Relaxed structures: MoPI

In MoPI at 1.5 GPa, every P atom was replaced by N, As or Sb. Each began in the structure of MoPI, and the atoms and the lattice relaxed at 1.5 GPa within its symmetry.

MoPI (P-6m2), at 1.5 GPa, relaxed in rev-vdW-DF2 (VASP):
{"group": "P-6m2", "cell": {"a": 3.373, "c": 12.282}, "sites": [["I", "2h", "1/3", "2/3", 0.1631], ["Mo", "1a", 0, 0, 0], ["Mo", "1d", "1/3", "2/3", 0.5], ["P", "2g", 0, 0, 0.3808]]}

MoNI (P-6m2), at 1.5 GPa, relaxed in rev-vdW-DF2 (VASP):
{"group": "P-6m2", "cell": {"a": 3.148, "c": 11.266}, "sites": [["I", "2h", "1/3", "2/3", 0.1849], ["Mo", "1a", 0, 0, 0], ["Mo", "1d", "1/3", "2/3", 0.5], ["N", "2g", 0, 0, 0.4016]]}

MoAsI (P-6m2), at 1.5 GPa, relaxed in rev-vdW-DF2 (VASP):
{"group": "P-6m2", "cell": {"a": 3.383, "c": 12.793}, "sites": [["As", "2g", 0, 0, 0.3713], ["I", "2h", "1/3", "2/3", 0.156], ["Mo", "1a", 0, 0, 0], ["Mo", "1d", "1/3", "2/3", 0.5]]}

MoSbI (P-6m2), at 1.5 GPa, relaxed in rev-vdW-DF2 (VASP):
{"group": "P-6m2", "cell": {"a": 3.408, "c": 14.052}, "sites": [["I", "2h", "1/3", "2/3", 0.1416], ["Mo", "1a", 0, 0, 0], ["Mo", "1d", "1/3", "2/3", 0.5], ["Sb", "2g", 0, 0, 0.3617]]}
